MnMoCS (P-6m2)

This crystal was modelled from TiMoCS (P-6m2; itself made from Nb2SC by substitution) by replacing Ti by Mn.

How was it computed?
PBE: plane-wave DFT (VASP), gave the structure
MACE-MPA-0: machine-learned potential, relaxed for itself

Computing times, on virtual CPUs of a shared server
Method | k-points | One run
PBE (VASP) | 13×13×3 | 3.2 min on 2 CPUs
MACE-MPA-0 | n/a | under 1 s on 1 CPU
One run is the wall time to compute the 8-atom cell from scratch, at fixed geometry with those k-points, plus any analysis of its bands, orbitals and charges, which differs between methods.

The density of states is a broadened average over interpolated bands, and can be 20% or more from the value at the Fermi level itself. The formation energy's elemental references include diamond-cubic C, antiferromagnetic fcc Mn and the S8 molecule. Bulk MnMoCS was computed with parallel spins. At its relaxed geometry under PBE, the lower of two antiparallel starts ends within 15 meV per magnetic atom, so the true order is left open.

Where are the atoms?
The crystal is hexagonal (P-6m2). Its primitive cell in extended XYZ format, in Å:
8
Lattice="3.1428 0 0 -1.5714 2.7217 0 0 0 11.1453" pbc="T T T"
C 0 0 8.54
C 0 0 2.605
S 0 1.814 5.573
S 1.571 0.907 0
Mn 0 1.814 1.643
Mn 0 1.814 9.502
Mo 1.571 0.907 7.409
Mo 1.571 0.907 3.737

What does the calculation predict?
Property | Method and value
Formation energy (eV/atom) | PBE gives −0.157, MACE-MPA-0 gives −0.171
Spin moment per atom (μB) | PBE gives 0.58
Volume per atom (Å³) | PBE gives 11.92, MACE-MPA-0 gives 12.08
Bulk modulus (GPa) | MACE-MPA-0 gives 123
Density of states at E_F (states/eV per atom) | PBE gives 0.83

It has no band gap in PBE, and the states at the Fermi level are mainly Mn d and Mo d.

What is known of its stability?
At 0 K, MACE-MPA-0 finds it unstable, with imaginary vibration in a supercell of 32 atoms (down to 93i cm⁻¹).